Relaxed structures: SnTe2

In SnTe2, every Sn atom was replaced by Ti or Hf. Each began in the structure of SnTe2, and the atoms and the lattice relaxed within its symmetry.

SnTe2 (Fd-3m), relaxed in PBEsol (our DFT code):
{"group": "Fd-3m", "origin": 2, "cell": {"a": 11.343}, "sites": [["Sn", "16c", 0, 0, 0], ["Te", "32e", 0.0118, 0.0118, 0.7382]]}

TiTe2 (Fd-3m), relaxed in PBEsol (our DFT code):
{"group": "Fd-3m", "origin": 2, "cell": {"a": 10.799}, "sites": [["Te", "32e", 0.0044, 0.0044, 0.7456], ["Ti", "16c", 0, 0, 0]]}

HfTe2 (Fd-3m), relaxed in PBEsol (our DFT code):
{"group": "Fd-3m", "origin": 2, "cell": {"a": 11.24}, "sites": [["Hf", "16c", 0, 0, 0], ["Te", "32e", 0.0049, 0.0049, 0.7451]]}

HfTe2 (Fd-3m), relaxed in PBE (VASP):
{"group": "Fd-3m", "origin": 2, "cell": {"a": 11.507}, "sites": [["Hf", "16c", 0, 0, 0], ["Te", "32e", 0.0022, 0.0022, 0.7478]]}

TiTe2 (Fd-3m), held on the lattice of SnTe2, relaxed in PBEsol (our DFT code):
{"group": "Fd-3m", "origin": 2, "cell": {"a": 11.344}, "sites": [["Te", "32e", 0.0031, 0.0031, 0.2469], ["Ti", "16c", 0, 0, 0]]}
